Pb4SnS3Se2 (Imm2)

The starting structure is that of PbS (Fm-3m), with 1/5 of the Pb replaced by Sn and 2/5 of the S replaced by Se in one ordered arrangement.

The geometry is from HSE06 (our DFT code, 420 eV cutoff) under symmetry constraints. Single-point runs followed with the hybrid HISS+SOC (our DFT code). Values from r2SCAN (our DFT code) and the machine-learned potential SevenNet-l3i5 follow a separate relaxation.

Computing times, on virtual CPUs of a shared AMD EPYC server
Method | k-points | One run
HSE06 (our DFT code) | 6×6×6 | 77 s on 8 CPUs
r2SCAN (our DFT code) | 6×6×6 | 2.1 min on 1 CPU
revTPSS (VASP) | 6×6×6 | not given
HISS+SOC (our DFT code) | 4×4×4 | 3.2 min on 12 CPUs
SevenNet-l3i5 | n/a | under 1 s on 1 CPU
One run is the wall time to compute the 10-atom cell from scratch, at fixed geometry with those k-points, plus any analysis of its bands, orbitals and charges, which differs between methods. Semilocal runs correct the energies, forces and stresses of HISS+SOC (our DFT code) for a coarse k-mesh, and a single run's time leaves them out.

The formation energy's elemental references include the S8 molecule. HISS is a doubly range-separated hybrid on PBE, with exact exchange only at middle range.

data_Pb4SnS3Se2
_symmetry_space_group_name_H-M 'Imm2'
_symmetry_Int_Tables_number 44
_cell_length_a 4.251
_cell_length_b 6.035
_cell_length_c 21.302
_cell_angle_alpha 90
_cell_angle_beta 90
_cell_angle_gamma 90
loop_
_atom_site_label
_atom_site_fract_x
_atom_site_fract_y
_atom_site_fract_z
S1 0.5 0 0.0984
S2 0 0.5 0.1975
S3 0 0.5 0.3988
Se1 0 0.5 0.0044
Se2 0.5 0 0.2984
Sn1 0 0 0.6056
Pb1 0 0 0.9999
Pb2 0 0 0.1947
Pb3 0 0 0.8009
Pb4 0 0 0.4015

Sn has 4 S at 2.89 to 3.02 and 2 Se at 3.03 Å.

Method | Band gap (eV) | Formation energy (eV/atom) | Volume per atom (Å³) | Highest TO phonon at Γ (cm⁻¹)
HSE06 | 0.54 | −0.531 | 27.33 | n/a
r2SCAN | 0.38 | −0.621 | 27.39 | n/a
HISS+SOC | 0.23 | n/a | n/a | n/a
SevenNet-l3i5 | n/a | −0.519 | 27.84 | 208

The polar vibrations of monochalcogenides of Ge, Sn or Pb are sensitive to the pseudopotential, the basis and, with a narrow gap or none, the k-mesh. Under one functional, two programs can differ on them by tens of cm⁻¹, and even on whether the cell is stable, so a difference between methods needn't come from the functional. At 0 K, PBEsol in our DFT code finds it unstable, with imaginary vibration at the zone centre (down to 81i cm⁻¹).